Computed properties of Al3B5N8 (Amm2)

The starting structure is that of BN (P6_3/mmc), with 3/8 of the B replaced by Al in one ordered arrangement.

Method
We optimised the atoms and lattice with plane-wave r2SCAN+D3(BJ) in VASP, keeping the symmetry. We then ran the hybrid HSE06 (VASP) on the result. For comparison we relaxed it with rev-vdW-DF2 (Quantum ESPRESSO).

Computing times, on virtual CPUs of a shared Intel Xeon server
Method | k-points | One run
r2SCAN+D3(BJ) (VASP) | 9×3×3 | not given
r2SCAN+D3(BJ) (GPAW) | 9×3×3 | 5.7 min on 4 CPUs
rev-vdW-DF2 (Quantum ESPRESSO) | 9×3×3 | not given
r2SCAN+rVV10 (VASP) | 9×3×3 | not given
HSE06 (VASP) | 5×2×2 | not given
One run is the wall time to compute the 16-atom cell from scratch, at fixed geometry with those k-points, plus any analysis of its bands, orbitals and charges, which differs between methods.

A machine-learned potential finds that this structure, once disturbed, distorts and gains at least 216 meV per atom.

Properties
Property | r2SCAN+D3(BJ) | HSE06 | rev-vdW-DF2
Band gap (eV) | 3.09 | 4.06 | 2.52
Formation energy (eV/atom) | −1.047 | n/a | −0.968
Volume per atom (Å³) | 10.87 | n/a | 10.91
Harmonic-mean electron mass (m_e) | 0.520 | n/a | 0.517

In r2SCAN+D3(BJ) the gap is direct; the valence edge is mainly N p.

Stability
At 0 K, the machine-learned potential MACE-MPA-0+D3(BJ) finds it unstable, with imaginary vibration at the zone centre (down to 152i cm⁻¹).

Structure
The crystal is orthorhombic (Amm2). Its primitive cell in fractional coordinates:
a, b, c = 2.665, 8.354, 8.354 Å; α, β, γ = 110.81°, 90°, 90°
B 0 0.1882 0.6419
B 0 0.8549 0.8549
B 0.5 0.0853 0.0853
B 0 0.6419 0.1882
B 0 0.3157 0.3157
N 0.5 0.9322 0.9322
N 0 0.3622 0.754
N 0 0.1608 0.1608
N 0.5 0.5883 0.1028
N 0.5 0.3896 0.3896
N 0 0.754 0.3622
N 0 0.7038 0.7038
N 0.5 0.1028 0.5883
Al 0.5 0.4521 0.8861
Al 0.5 0.8861 0.4521
Al 0.5 0.582 0.582

Al has 3 N at 1.72 to 1.82 Å; B has 3 N at 1.42 to 1.52 Å.